Relaxed structures from a DFT study of interstitial Mn in GeTe (R3m)

They can include metastable forms and reference structures, such as a clean host or a free molecule. Learned potentials proposed many of the starting structures, and made any amorphous part.

A periodic cell (Ge25MnTe25, charge +2, atomic moments summing to 4.5 μB), relaxed in r2SCAN+rVV10:
51
Lattice="0 0 -10.8076 10.4285 6.0209 -3.6025 0 -12.0418 -3.6025" pbc="T T T"
Ge 10.243 -1.329 -14.504
Ge 8.346 -4.866 -14.421
Te 2.083 -6.043 -13.063
Te 0.004 -9.659 -12.874
Te 6.27 -6.046 -12.864
Te 4.178 -2.419 -12.865
Te 8.341 -2.429 -12.896
Te 6.289 1.193 -12.881
Te 10.366 1.261 -12.853
Te 8.367 4.797 -12.875
Ge 4.388 -7.382 -10.938
Ge 2.079 -3.383 -10.935
Ge 8.319 -7.229 -10.824
Ge 6.285 -3.624 -10.836
Ge 10.411 -3.646 -10.81
Ge 4.174 -0.055 -10.83
Ge 8.321 -0.03 -10.812
Ge 6.232 3.571 -10.813
Ge 10.409 3.594 -10.788
Mn 2.137 -6.016 -10.315
Te 2.121 -8.546 -9.252
Te 8.373 -4.821 -9.287
Te 2.12 -1.177 -9.286
Te 6.284 -1.209 -9.29
Te 4.192 2.394 -9.286
Te 8.36 2.407 -9.302
Te 4.311 -4.757 -9.237
Ge 6.244 -6.061 -7.185
Ge 8.298 -2.459 -7.205
Ge 4.147 -2.43 -7.185
Ge 2.058 1.148 -7.221
Ge 6.198 1.147 -7.214
Ge 10.33 1.191 -7.246
Ge 2.069 -6.057 -7.126
Te 0.017 -7.236 -5.675
Te 4.2 -7.235 -5.665
Te 2.11 -3.618 -5.667
Te 6.273 -3.624 -5.67
Te 0.024 0.003 -5.674
Te 4.185 0.002 -5.67
Te 8.34 -0.017 -5.67
Te 6.316 3.594 -5.683
Ge 2.045 -8.537 -3.645
Ge 4.198 -4.828 -3.643
Ge 2.058 -1.239 -3.607
Ge 6.233 -1.209 -3.613
Ge 4.158 2.367 -3.584
Ge 8.301 2.378 -3.62
Ge 10.37 5.965 -3.607
Te 0.02 -2.417 -2.08
Te 2.107 1.188 -2.097

A periodic cell (Ge50MnTe50, charge +1, atomic moments summing to 3.9 μB), relaxed in r2SCAN+rVV10:
101
Lattice="10.4285 -6.0209 -7.205 0 12.0418 -7.205 10.4285 6.0209 7.205" pbc="T T T"
Ge 10.441 3.54 -10.874
Ge 8.347 7.217 -10.813
Ge 12.513 7.171 -10.846
Te 10.431 -1.142 -9.377
Te 8.338 2.462 -9.397
Te 12.513 2.454 -9.372
Te 6.254 6.074 -9.373
Te 10.423 6.076 -9.373
Te 14.589 6.056 -9.385
Te 16.556 9.613 -9.439
Te 4.191 9.7 -9.374
Te 12.492 9.702 -9.374
Te 8.347 9.712 -9.332
Mn 18.775 10.78 -8.378
Ge 6.264 8.338 -7.252
Ge 10.438 8.339 -7.253
Ge 14.608 8.376 -7.29
Ge 10.417 1.16 -7.248
Ge 8.349 4.745 -7.242
Ge 12.513 4.764 -7.241
Ge 4.201 11.985 -7.24
Ge 8.35 11.984 -7.248
Ge 12.497 11.99 -7.236
Te 10.436 -3.525 -5.755
Te 8.341 0.073 -5.755
Te 12.513 0.069 -5.772
Te 6.258 3.661 -5.761
Te 10.426 3.663 -5.759
Te 14.596 3.662 -5.767
Te 4.173 7.267 -5.771
Te 8.343 7.259 -5.762
Te 12.519 7.268 -5.771
Te 16.681 7.28 -5.792
Te 6.264 10.871 -5.776
Te 10.423 10.874 -5.77
Te 2.126 10.875 -5.734
Te 14.567 10.883 -5.745
Te 18.771 10.968 -5.675
Ge 14.53 -1.208 -3.689
Ge 16.641 2.373 -3.668
Ge 18.778 5.963 -3.65
Ge 16.676 9.562 -3.666
Ge 6.254 13.12 -3.686
Ge 10.444 13.125 -3.683
Ge 6.285 -1.234 -3.612
Ge 10.42 -1.234 -3.614
Ge 4.186 2.371 -3.621
Ge 8.348 2.37 -3.63
Ge 12.504 2.368 -3.621
Ge 2.095 5.973 -3.641
Ge 6.264 5.956 -3.636
Ge 10.435 5.96 -3.64
Ge 14.608 5.969 -3.648
Ge 8.347 9.524 -3.646
Ge 4.166 9.553 -3.646
Ge 12.533 9.556 -3.647
Ge 14.612 13.192 -3.645
Te 2.085 1.262 -2.152
Te 6.256 1.277 -2.153
Te 10.425 1.274 -2.151
Te 14.602 1.261 -2.151
Te 18.778 1.366 -2.174
Te 4.169 4.881 -2.156
Te 8.344 4.871 -2.163
Te 12.518 4.877 -2.165
Te 16.685 4.88 -2.175
Te 6.256 8.467 -2.162
Te 10.427 8.47 -2.163
Te 14.601 8.472 -2.169
Te 8.342 12.085 -2.173
Te 12.524 12.079 -2.179
Te 10.561 15.639 -2.23
Ge 4.169 7.183 -0.061
Ge 12.526 7.183 -0.06
Ge 10.437 10.753 -0.052
Ge 8.351 14.236 -0.093
Ge 12.526 14.392 -0.08
Ge 0.125 0.028 0.034
Ge 16.571 0.036 0.01
Ge 2.101 3.585 -0.034
Ge 6.26 3.562 -0.025
Ge 10.435 3.564 -0.026
Ge 14.594 3.587 -0.041
Ge 18.78 3.588 -0.05
Ge 8.348 7.168 -0.032
Ge 16.706 7.179 -0.044
Ge 6.256 10.756 -0.049
Ge 14.613 10.783 -0.034
Te 8.344 2.442 1.447
Te 4.172 2.472 1.445
Te 12.516 2.475 1.442
Te 16.676 2.495 1.439
Te 6.245 6.082 1.449
Te 10.443 6.082 1.445
Te 14.604 6.089 1.433
Te 8.343 9.678 1.436
Te 12.513 9.682 1.44
Te 10.434 13.297 1.416
Ge 8.346 4.786 3.435
Ge 12.598 4.816 3.521
Ge 10.491 8.394 3.534

A periodic cell (Ge50MnTe50, charge -3, atomic moments summing to 3.6 μB), relaxed in r2SCAN+rVV10:
101
Lattice="10.4285 -6.0209 -7.205 0 12.0418 -7.205 10.4285 6.0209 7.205" pbc="T T T"
Ge 10.439 3.543 -10.825
Ge 12.518 7.119 -10.812
Ge 8.354 7.101 -10.713
Te 4.181 9.677 -9.381
Te 12.501 9.673 -9.382
Te 10.426 -1.126 -9.334
Te 8.35 2.464 -9.286
Te 6.223 6.038 -9.273
Te 10.464 6.04 -9.272
Te 14.605 6.077 -9.34
Te 16.481 9.586 -9.337
Te 8.34 9.69 -9.308
Te 12.567 2.456 -9.223
Ge 17.143 11.796 -7.359
Ge 20.395 11.809 -7.32
Ge 8.339 11.922 -7.316
Ge 12.434 -2.494 -7.21
Ge 10.436 1.178 -7.22
Ge 8.353 4.753 -7.18
Ge 12.531 4.777 -7.207
Ge 6.253 8.344 -7.178
Ge 10.439 8.345 -7.179
Ge 2.061 8.438 -7.185
Ge 14.612 8.434 -7.18
Ge 18.76 8.582 -7.168
Ge 4.109 11.913 -7.189
Ge 12.57 11.914 -7.178
Ge 8.337 -2.403 -7.146
Te 6.257 10.876 -5.76
Te 10.413 10.874 -5.759
Te 10.37 -3.579 -5.689
Te 8.344 0.12 -5.709
Te 12.521 0.087 -5.735
Te 6.239 3.692 -5.704
Te 10.452 3.688 -5.704
Te 14.621 3.701 -5.712
Te 4.182 7.282 -5.696
Te 8.342 7.281 -5.694
Te 12.498 7.281 -5.687
Te 16.681 7.341 -5.7
Te 2.057 10.864 -5.664
Te 14.611 10.862 -5.654
Te 18.779 10.801 -5.298
Ge 16.617 2.382 -3.753
Ge 6.272 -1.338 -3.687
Ge 10.413 -1.332 -3.673
Ge 14.552 -1.246 -3.717
Ge 4.059 9.635 -3.68
Ge 12.633 9.643 -3.707
Ge 6.26 13.188 -3.657
Ge 4.11 2.324 -3.607
Ge 12.574 2.326 -3.601
Ge 8.338 2.375 -3.566
Ge 2.041 6.027 -3.613
Ge 6.209 6.016 -3.579
Ge 10.47 6.017 -3.575
Ge 14.638 6.027 -3.62
Ge 18.777 5.986 -3.591
Ge 8.343 9.605 -3.558
Ge 16.686 9.554 -3.587
Ge 14.607 13.134 -3.614
Ge 10.43 13.186 -3.647
Te 18.758 1.466 -2.234
Te 2.015 1.233 -2.122
Te 14.672 1.235 -2.121
Te 6.229 1.286 -2.119
Te 10.447 1.28 -2.116
Te 4.13 4.907 -2.101
Te 8.338 4.924 -2.116
Te 12.542 4.905 -2.098
Te 16.678 4.901 -2.139
Te 6.234 8.54 -2.093
Te 10.439 8.54 -2.092
Te 12.51 12.096 -2.14
Te 8.337 12.173 -2.126
Te 10.615 15.61 -2.145
Te 14.543 8.477 -2.035
Ge 4.101 7.233 -0.15
Ge 6.189 3.546 -0.112
Ge 10.496 3.546 -0.116
Ge 8.344 7.247 -0.13
Ge 12.572 7.226 -0.144
Ge 14.682 3.524 -0.002
Ge 16.691 7.201 -0.015
Ge 6.254 10.81 -0.018
Ge 10.432 10.81 -0.019
Ge 14.591 10.804 0.008
Te 4.131 2.452 1.435
Te 8.334 2.475 1.385
Te 12.547 2.451 1.43
Te 6.263 6.112 1.434
Te 10.41 6.106 1.434
Te 16.734 2.452 1.524
Te 14.594 6.11 1.46
Te 8.341 9.738 1.46
Te 12.485 9.722 1.494
Te 10.414 13.365 1.499
Ge 8.326 4.837 2.838
Ge 12.562 4.77 3.498
Ge 10.491 8.392 3.458
Mn 8.322 4.862 5.271

A periodic cell (Ge50MnTe50, atomic moments summing to 3.2 μB), relaxed in r2SCAN+rVV10:
101
Lattice="10.4285 -6.0209 -7.205 0 12.0418 -7.205 10.4285 6.0209 7.205" pbc="T T T"
Ge 10.442 3.551 -10.862
Ge 12.529 7.065 -10.945
Ge 8.347 7.163 -10.869
Te 10.449 -1.13 -9.358
Te 8.354 2.472 -9.367
Te 12.523 2.472 -9.377
Te 6.264 6.081 -9.38
Te 10.436 6.058 -9.404
Te 14.609 6.058 -9.397
Te 12.529 9.497 -9.37
Te 4.17 9.674 -9.384
Te 8.337 9.682 -9.356
Te 16.721 9.685 -9.345
Ge 8.353 4.791 -7.263
Ge 12.535 4.767 -7.257
Ge 10.444 8.381 -7.257
Ge 14.613 8.386 -7.261
Ge 4.197 11.974 -7.258
Ge 10.421 1.167 -7.22
Ge 6.303 8.392 -7.248
Ge 12.525 12.021 -7.2
Te 10.444 -3.584 -5.779
Te 12.527 0.05 -5.762
Te 6.272 3.684 -5.781
Te 10.429 3.687 -5.776
Te 14.624 3.69 -5.775
Te 4.191 7.278 -5.777
Te 8.352 7.282 -5.76
Te 12.525 7.283 -5.775
Te 16.697 7.285 -5.761
Te 2.098 10.871 -5.798
Te 6.272 10.888 -5.776
Te 10.438 10.894 -5.802
Te 14.604 10.899 -5.809
Te 18.773 10.888 -5.781
Te 8.35 0.06 -5.742
Ge 10.392 -1.304 -3.727
Ge 14.658 -1.313 -3.703
Ge 8.267 2.409 -3.724
Ge 16.79 2.399 -3.71
Ge 12.518 2.465 -3.693
Ge 4.193 9.575 -3.654
Ge 6.283 13.191 -3.655
Ge 14.613 13.199 -3.65
Ge 6.265 -1.265 -3.636
Ge 4.166 2.373 -3.638
Ge 2.102 5.989 -3.647
Ge 6.255 5.989 -3.643
Ge 10.446 5.986 -3.63
Ge 14.623 5.987 -3.63
Ge 18.801 5.983 -3.642
Ge 8.354 9.587 -3.627
Ge 12.53 9.568 -3.644
Ge 16.706 9.589 -3.629
Ge 10.444 13.2 -3.646
Mn 12.512 0.035 -2.741
Te 2.097 1.251 -2.154
Te 6.251 1.273 -2.179
Te 18.803 1.27 -2.177
Te 4.171 4.888 -2.157
Te 8.336 4.899 -2.17
Te 16.708 4.898 -2.167
Te 6.261 8.494 -2.155
Te 10.434 8.489 -2.163
Te 14.613 8.494 -2.163
Te 8.354 12.099 -2.175
Te 12.525 12.091 -2.168
Te 10.453 15.698 -2.175
Te 10.296 1.394 -2.116
Te 14.738 1.388 -2.116
Te 12.527 4.928 -2.121
Ge 8.359 -0.042 -0.079
Ge 16.698 -0.043 -0.087
Ge 2.103 3.533 -0.055
Ge 6.282 10.812 -0.053
Ge 6.269 3.562 -0.031
Ge 10.434 3.597 -0.047
Ge 14.629 3.587 -0.046
Ge 18.787 3.56 -0.034
Ge 4.215 7.189 -0.015
Ge 8.362 7.181 -0.03
Ge 12.529 7.188 -0.034
Ge 16.695 7.18 -0.04
Ge 10.46 10.799 -0.031
Ge 14.602 10.801 -0.036
Ge 8.336 14.409 -0.038
Ge 12.536 14.364 -0.044
Ge 10.438 17.995 -0.047
Te 4.17 2.433 1.427
Te 8.347 2.469 1.433
Te 12.523 2.466 1.413
Te 16.7 2.464 1.431
Te 14.609 6.112 1.446
Te 8.348 9.702 1.432
Te 12.526 9.716 1.441
Te 10.439 13.299 1.431
Te 6.268 6.084 1.471
Te 10.44 6.115 1.454
Ge 12.533 4.762 3.547
Ge 8.37 4.759 3.572
Ge 10.469 8.396 3.567

A periodic cell (Ge50MnTe50, charge +2, atomic moments summing to 4.5 μB), relaxed in r2SCAN+rVV10:
101
Lattice="10.4285 -6.0209 -7.205 0 12.0418 -7.205 10.4285 6.0209 7.205" pbc="T T T"
Ge 10.538 6.088 -14.316
Ge 10.441 3.536 -10.862
Ge 12.522 7.175 -10.861
Ge 8.351 7.218 -10.81
Te 16.632 9.643 -9.549
Te 10.428 -1.14 -9.39
Te 8.344 2.458 -9.389
Te 12.526 2.457 -9.373
Te 6.255 6.075 -9.381
Te 10.433 6.077 -9.382
Te 14.599 6.067 -9.397
Te 4.182 9.709 -9.38
Te 12.508 9.712 -9.38
Te 8.348 9.732 -9.33
Mn 18.764 10.854 -8.264
Ge 10.417 1.149 -7.259
Ge 8.353 4.739 -7.252
Ge 12.518 4.758 -7.254
Ge 6.258 8.327 -7.272
Ge 10.442 8.328 -7.274
Ge 14.605 8.364 -7.312
Ge 8.352 11.913 -7.28
Ge 4.202 11.993 -7.258
Te 10.439 -3.507 -5.763
Te 8.345 0.06 -5.779
Te 12.508 0.064 -5.791
Te 6.262 3.664 -5.777
Te 10.431 3.664 -5.776
Te 14.602 3.671 -5.784
Te 4.153 7.276 -5.806
Te 8.344 7.263 -5.782
Te 12.534 7.277 -5.802
Te 16.688 7.281 -5.822
Te 2.12 10.896 -5.754
Te 6.262 10.865 -5.797
Te 10.429 10.863 -5.802
Te 14.566 10.897 -5.761
Te 18.769 10.981 -5.574
Ge 14.527 -1.202 -3.718
Ge 16.645 2.369 -3.682
Ge 6.271 5.949 -3.665
Ge 2.095 5.968 -3.652
Ge 10.431 5.951 -3.666
Ge 14.61 5.965 -3.652
Ge 18.779 5.957 -3.669
Ge 8.353 9.517 -3.675
Ge 16.687 9.555 -3.654
Ge 6.266 13.106 -3.717
Ge 10.437 13.109 -3.715
Ge 14.607 13.196 -3.657
Ge 6.274 -1.212 -3.605
Ge 10.429 -1.214 -3.607
Ge 4.174 2.369 -3.631
Ge 8.349 2.371 -3.65
Ge 12.525 2.369 -3.628
Ge 4.182 9.555 -3.649
Ge 12.52 9.557 -3.646
Te 10.478 15.665 -2.345
Te 2.077 1.255 -2.155
Te 6.255 1.29 -2.159
Te 10.432 1.289 -2.159
Te 14.618 1.257 -2.152
Te 18.776 1.344 -2.225
Te 4.167 4.878 -2.182
Te 8.346 4.878 -2.185
Te 12.522 4.874 -2.184
Te 16.692 4.88 -2.186
Te 6.268 8.47 -2.182
Te 10.428 8.469 -2.176
Te 14.592 8.472 -2.166
Te 8.345 12.089 -2.175
Te 12.519 12.092 -2.189
Ge 12.499 -0.049 -0.059
Ge 2.116 3.583 -0.059
Ge 10.449 3.569 -0.053
Ge 14.587 3.588 -0.059
Ge 18.783 3.572 -0.084
Ge 4.149 7.191 -0.061
Ge 8.351 7.187 -0.058
Ge 12.552 7.189 -0.057
Ge 16.714 7.17 -0.053
Ge 6.261 10.754 -0.069
Ge 10.439 10.754 -0.067
Ge 8.346 14.236 -0.109
Ge 12.522 14.389 -0.108
Ge 6.251 3.568 -0.05
Ge 14.615 10.776 -0.049
Ge 16.574 0.075 0.087
Te 8.343 2.444 1.393
Te 4.173 2.48 1.425
Te 12.516 2.479 1.42
Te 16.677 2.516 1.438
Te 6.253 6.101 1.414
Te 10.436 6.1 1.414
Te 14.612 6.087 1.42
Te 8.344 9.693 1.412
Te 12.515 9.691 1.421
Te 10.427 13.304 1.378
Ge 8.347 4.671 3.246
Ge 12.599 4.815 3.49
Ge 10.49 8.389 3.52

A periodic cell (Ge50MnTe50, charge -5, atomic moments summing to 2.3 μB), relaxed in r2SCAN+rVV10:
101
Lattice="10.4285 -6.0209 -7.205 0 12.0418 -7.205 10.4285 6.0209 7.205" pbc="T T T"
Ge 10.395 3.552 -10.809
Ge 12.52 7.134 -10.773
Ge 8.336 7.173 -10.653
Te 16.429 9.624 -9.518
Te 4.153 9.691 -9.386
Te 12.516 9.693 -9.388
Te 10.426 -1.127 -9.319
Te 14.614 6.079 -9.315
Te 8.335 9.724 -9.266
Te 8.332 2.462 -9.237
Te 12.557 2.455 -9.214
Te 6.194 6.06 -9.231
Te 10.465 6.057 -9.227
Ge 17.119 11.437 -7.426
Ge 18.757 9.222 -7.292
Ge 8.338 11.958 -7.286
Ge 12.399 -2.491 -7.201
Ge 10.4 1.176 -7.243
Ge 4.179 4.772 -7.188
Ge 12.505 4.775 -7.185
Ge 16.677 4.812 -7.158
Ge 6.253 8.347 -7.175
Ge 10.426 8.348 -7.175
Ge 4.09 11.876 -7.172
Ge 12.582 11.883 -7.17
Ge 8.338 -2.451 -7.091
Ge 8.337 4.79 -7.132
Ge 2.015 8.403 -7.085
Ge 14.658 8.41 -7.088
Te 12.472 0.085 -5.751
Te 10.373 -3.598 -5.652
Te 8.334 0.125 -5.693
Te 6.235 3.688 -5.672
Te 10.434 3.689 -5.676
Te 14.605 3.685 -5.694
Te 4.191 7.271 -5.662
Te 8.337 7.29 -5.671
Te 12.484 7.276 -5.665
Te 6.257 10.867 -5.745
Te 10.412 10.869 -5.745
Te 16.661 7.318 -5.58
Te 2.104 10.823 -5.564
Te 14.57 10.825 -5.559
Te 18.769 10.878 -5.099
Ge 14.531 -1.229 -3.867
Ge 6.253 -1.373 -3.687
Ge 10.423 -1.37 -3.686
Ge 16.623 2.347 -3.71
Ge 1.922 6.09 -3.719
Ge 14.75 6.081 -3.716
Ge 4.045 9.643 -3.666
Ge 12.63 9.642 -3.662
Ge 6.262 13.165 -3.671
Ge 10.412 13.168 -3.667
Ge 4.097 2.34 -3.555
Ge 12.577 2.339 -3.557
Ge 18.767 5.988 -3.561
Ge 16.709 9.576 -3.602
Ge 14.59 13.156 -3.567
Ge 8.336 2.35 -3.538
Ge 6.187 6.005 -3.526
Ge 10.487 6.001 -3.527
Ge 8.342 9.652 -3.499
Te 10.67 15.645 -2.296
Te 18.763 1.448 -2.186
Te 2.01 1.213 -2.11
Te 14.657 1.21 -2.114
Te 6.221 1.268 -2.097
Te 10.444 1.266 -2.095
Te 4.136 4.882 -2.071
Te 8.335 4.91 -2.07
Te 12.535 4.881 -2.07
Te 16.673 4.891 -2.114
Te 12.485 12.099 -2.114
Te 8.332 12.191 -2.109
Te 6.266 8.528 -2.026
Te 10.409 8.525 -2.026
Te 14.543 8.475 -2.008
Ge 4.08 7.204 -0.153
Ge 8.339 7.271 -0.159
Ge 9.971 17.477 -0.22
Ge 6.142 3.555 -0.142
Ge 10.533 3.553 -0.137
Ge 12.591 7.205 -0.146
Ge 14.705 3.532 0.004
Ge 16.703 7.194 -0.038
Ge 10.429 10.831 0.042
Te 4.092 2.451 1.431
Te 8.333 2.474 1.381
Te 12.576 2.454 1.436
Te 6.236 6.11 1.435
Te 10.433 6.106 1.435
Te 14.623 6.104 1.458
Te 8.334 9.742 1.5
Te 12.494 9.707 1.509
Te 16.724 2.426 1.554
Te 10.434 13.335 1.627
Ge 8.335 4.844 2.818
Ge 12.57 4.788 3.35
Ge 10.479 8.368 3.496
Mn 8.334 4.871 5.209

A periodic cell (Ge50MnTe50, charge -4, atomic moments summing to 1.8 μB), relaxed in r2SCAN+rVV10:
101
Lattice="10.4285 -6.0209 -7.205 0 12.0418 -7.205 10.4285 6.0209 7.205" pbc="T T T"
Ge 10.446 3.526 -10.782
Ge 12.534 7.135 -10.798
Ge 8.361 7.168 -10.672
Te 16.474 9.625 -9.432
Te 4.185 9.684 -9.38
Te 12.527 9.685 -9.377
Te 10.445 -1.121 -9.34
Te 10.485 6.047 -9.251
Te 14.626 6.074 -9.327
Te 8.355 9.71 -9.268
Te 12.582 2.446 -9.237
Te 8.35 2.451 -9.249
Te 6.226 6.047 -9.248
Ge 18.789 9.069 -7.319
Ge 17.22 11.65 -7.335
Ge 20.363 11.668 -7.314
Ge 8.357 11.959 -7.278
Ge 12.43 -2.48 -7.2
Ge 6.296 1.183 -7.224
Ge 10.424 1.186 -7.228
Ge 4.202 4.78 -7.184
Ge 12.519 4.783 -7.187
Ge 16.692 4.833 -7.17
Ge 6.28 8.357 -7.162
Ge 10.444 8.361 -7.169
Ge 4.115 11.888 -7.176
Ge 12.597 11.898 -7.171
Ge 8.354 -2.43 -7.132
Ge 8.358 4.79 -7.138
Ge 2.066 8.397 -7.118
Ge 14.644 8.397 -7.115
Te 10.382 -3.589 -5.673
Te 8.36 0.121 -5.701
Te 12.503 0.08 -5.742
Te 6.263 3.683 -5.688
Te 10.453 3.686 -5.69
Te 14.618 3.685 -5.71
Te 4.221 7.263 -5.669
Te 8.36 7.285 -5.67
Te 12.496 7.264 -5.671
Te 6.271 10.866 -5.744
Te 10.437 10.869 -5.744
Te 16.68 7.321 -5.628
Te 2.108 10.828 -5.594
Te 14.602 10.83 -5.595
Te 18.787 10.845 -5.158
Ge 14.549 -1.235 -3.791
Ge 6.279 -1.347 -3.671
Ge 10.438 -1.34 -3.665
Ge 16.629 2.379 -3.732
Ge 1.984 6.077 -3.699
Ge 14.719 6.068 -3.691
Ge 4.067 9.649 -3.686
Ge 12.649 9.653 -3.683
Ge 6.283 13.191 -3.652
Ge 10.432 13.192 -3.654
Ge 4.129 2.359 -3.554
Ge 12.583 2.353 -3.556
Ge 18.774 6 -3.593
Ge 16.695 9.558 -3.568
Ge 14.61 13.153 -3.6
Ge 8.358 2.36 -3.545
Ge 6.224 6.011 -3.528
Ge 10.489 6.004 -3.521
Ge 8.355 9.635 -3.509
Te 18.787 1.47 -2.246
Te 10.677 15.638 -2.218
Te 2.038 1.225 -2.112
Te 14.676 1.222 -2.116
Te 6.249 1.264 -2.094
Te 10.46 1.257 -2.095
Te 4.15 4.885 -2.076
Te 8.358 4.899 -2.069
Te 12.565 4.878 -2.078
Te 16.686 4.898 -2.129
Te 6.269 8.522 -2.052
Te 12.515 12.095 -2.123
Te 8.356 12.19 -2.108
Te 10.442 8.527 -2.05
Te 14.558 8.469 -2.024
Ge 6.176 3.554 -0.112
Ge 10.524 3.552 -0.101
Ge 4.112 7.208 -0.115
Ge 12.608 7.202 -0.105
Ge 8.348 7.268 -0.143
Ge 14.715 3.537 0.01
Ge 10.455 10.838 0.024
Te 4.12 2.446 1.445
Te 8.352 2.475 1.415
Te 6.266 6.107 1.449
Te 10.434 6.106 1.448
Te 12.587 2.448 1.454
Te 16.753 2.434 1.538
Te 14.64 6.099 1.468
Te 8.357 9.74 1.482
Te 12.522 9.704 1.492
Te 10.458 13.34 1.579
Ge 8.355 4.858 2.896
Ge 12.595 4.783 3.416
Ge 10.516 8.41 3.476
Mn 8.372 4.884 5.324

A periodic cell (Ge50MnTe50, charge -1, atomic moments summing to 2.7 μB), relaxed in r2SCAN+rVV10:
101
Lattice="10.4285 -6.0209 -7.205 0 12.0418 -7.205 10.4285 6.0209 7.205" pbc="T T T"
Ge 10.471 3.577 -10.923
Ge 8.375 7.185 -10.893
Ge 12.514 7.197 -10.89
Te 10.453 -1.134 -9.375
Te 8.374 2.48 -9.397
Te 12.525 2.484 -9.411
Te 6.279 6.094 -9.41
Te 10.448 6.094 -9.401
Te 14.612 6.088 -9.397
Te 4.164 9.671 -9.352
Te 8.356 9.693 -9.432
Te 12.537 9.698 -9.41
Te 16.716 9.689 -9.417
Ge 10.518 1.191 -7.327
Ge 8.375 4.789 -7.268
Ge 12.557 4.787 -7.276
Ge 6.281 8.367 -7.281
Ge 10.464 8.395 -7.28
Ge 14.64 8.396 -7.283
Ge 4.197 11.969 -7.287
Te 10.457 -3.541 -5.789
Te 12.551 0.076 -5.808
Te 6.281 3.719 -5.763
Te 10.457 3.701 -5.798
Te 14.635 3.696 -5.803
Te 4.174 7.302 -5.8
Te 8.373 7.301 -5.799
Te 12.541 7.31 -5.789
Te 16.718 7.31 -5.801
Te 2.094 10.897 -5.798
Te 6.279 10.884 -5.799
Te 10.46 10.909 -5.803
Te 14.633 10.911 -5.817
Te 18.797 10.907 -5.812
Te 8.481 0.18 -5.722
Ge 6.254 -1.289 -3.698
Ge 14.636 -1.28 -3.692
Ge 10.445 -1.249 -3.713
Ge 16.738 2.346 -3.741
Ge 4.208 2.371 -3.676
Ge 8.37 2.386 -3.658
Ge 12.55 2.36 -3.678
Ge 2.132 5.988 -3.705
Ge 6.294 5.985 -3.674
Ge 10.45 5.995 -3.672
Ge 14.599 6 -3.684
Ge 18.894 6.018 -3.746
Ge 4.207 9.607 -3.665
Ge 8.38 9.618 -3.659
Ge 12.549 9.624 -3.69
Ge 16.731 9.594 -3.692
Ge 6.297 13.171 -3.662
Ge 10.529 13.232 -3.688
Ge 14.652 13.224 -3.706
Te 16.723 4.881 -2.27
Te 2.107 1.269 -2.19
Te 6.276 1.258 -2.202
Te 10.462 1.269 -2.194
Te 14.647 1.257 -2.228
Te 18.794 1.261 -2.211
Te 4.196 4.912 -2.201
Te 8.364 4.923 -2.176
Te 12.537 4.896 -2.175
Te 6.281 8.525 -2.195
Te 10.473 8.519 -2.199
Te 14.626 8.51 -2.197
Te 8.379 12.113 -2.188
Te 12.541 12.118 -2.165
Te 10.459 15.72 -2.19
Ge 18.939 3.561 -0.282
Ge 14.593 3.525 -0.206
Ge 16.748 7.337 -0.227
Ge 8.372 -0.062 -0.078
Ge 16.733 -0.082 -0.13
Ge 12.543 -0.036 -0.079
Ge 2.136 3.549 -0.06
Ge 6.293 3.543 -0.107
Ge 4.224 7.19 -0.074
Ge 8.377 7.199 -0.07
Ge 12.527 7.199 -0.103
Ge 6.309 10.826 -0.089
Ge 10.486 10.833 -0.086
Ge 14.641 10.824 -0.062
Ge 8.41 14.407 -0.068
Ge 12.562 14.418 -0.133
Ge 10.462 3.549 -0.05
Mn 16.793 4.886 0.521
Te 4.213 2.453 1.396
Te 8.35 2.454 1.398
Te 6.291 6.084 1.405
Te 10.452 6.096 1.399
Te 8.377 9.728 1.405
Te 12.543 9.726 1.409
Te 16.653 2.361 1.456
Te 12.506 2.468 1.453
Te 14.533 6.126 1.483
Te 10.454 13.32 1.454
Ge 8.394 4.748 3.522
Ge 12.582 4.772 3.5
Ge 10.478 8.394 3.523
Ge 10.478 5.971 7.12
